Crystal record: RbCdSbBr3Cl3 (P1)

RbCdSbBr3Cl3 was built from RbCdSbCl6 (P312) by replacing 50% of the Cl by Br in an ordered pattern.

Structure relaxed by r2SCAN in the program VASP. Also run on that structure: the hybrid HSE06 (VASP).

Computing times, on virtual CPUs of a shared Intel Xeon server
Method | k-points | One run
r2SCAN (VASP) | 4×4×3 | 6.2 min on 1 CPU
rSCAN (VASP) | 4×4×3 | 7.6 min on 1 CPU
DD-r2SCANH (VASP) | 2×2×2 | 2.7 min on 4 CPUs
HSE06 (VASP) | 2×2×2 | 2 min on 4 CPUs
HSE06+BSE (VASP) | 4×4×4 | 55 min on 16 CPUs
One run is the wall time to compute the 9-atom cell from scratch, at fixed geometry with those k-points, plus any analysis of its bands, orbitals and charges, which differs between methods. One run of DD-r2SCANH (VASP) leaves out the run for its permittivity. The time of a method with +BSE in its name includes its semilocal bands and screening, but not the run whose gap it borrows.

Spin-orbit coupling is left out of the properties listed below, though the crystal holds Sb. The formation energy's elemental references include the Br2 molecule.

The crystal is triclinic (P1). Its primitive cell in JSON:
{"lattice_angstrom": [[-3.4978, 6.1365, 0.0079], [-3.5253, -6.1523, -0.0092], [0.0012, 0.0103, 7.3202]], "species": ["Br", "Br", "Br", "Cl", "Cl", "Cl", "Rb", "Cd", "Sb"], "fractional": [[0.0087, 0.3623, 0.2793], [0.3599, 0.9981, 0.2775], [0.3874, 0.394, 0.7411], [0.6459, 0.6472, 0.3092], [0.6223, 0.0092, 0.7059], [0.0076, 0.6216, 0.7068], [0.9561, 0.9567, 0.9789], [0.3406, 0.6717, 0.4993], [0.6715, 0.3393, 0.502]]}

Band gap (eV): r2SCAN gives 3.43, HSE06 gives 3.95
Formation energy (eV/atom): r2SCAN gives −1.315
Volume per atom (Å³): r2SCAN gives 35.10
Bulk modulus (GPa): r2SCAN gives 13

In r2SCAN the gap is nearly direct; the valence edge is mainly Br p, Cl p and Sb s; the conduction edge is mainly Sb p and Br p. The hybrid DD-r2SCANH in the program VASP disagrees on the band gap, giving 5.06 eV. Local-orbital LDA in the program SIESTA has no result, as its relaxation didn't settle in 14 steps. Excitons were added by the Bethe-Salpeter equation (HSE06+BSE, in VASP), on PBEsol bands moved rigidly to the gap of HSE06. In tests, such excitons' binding energies lay up to 35% above those of published calculations. The ions are held still. In a polar crystal their screening weakens the real binding, at times severalfold if it is well under 1 eV. The equation's k-mesh and limited bands can put its refractive index 5% off, or 10% near the absorption edge. HSE06's gap is often 1 to 3 eV too narrow in a wide-gap crystal, and about 1 eV in a thin film, which puts the excitons too low by as much, and an index up to 15% too high. In HSE06+BSE, the lowest direct exciton's binding energy is 0.92 eV, the lowest bright exciton's energy is 3.05 eV and the mean refractive index at 589 nm is 2.22. The binding energy counts from the smallest direct gap, and that exciton is bright.

At 0 K, PBEsol in the program VASP finds a vibration that is very soft or unstable, though PBEsol in the program GPAW finds no imaginary vibration at the zone centre.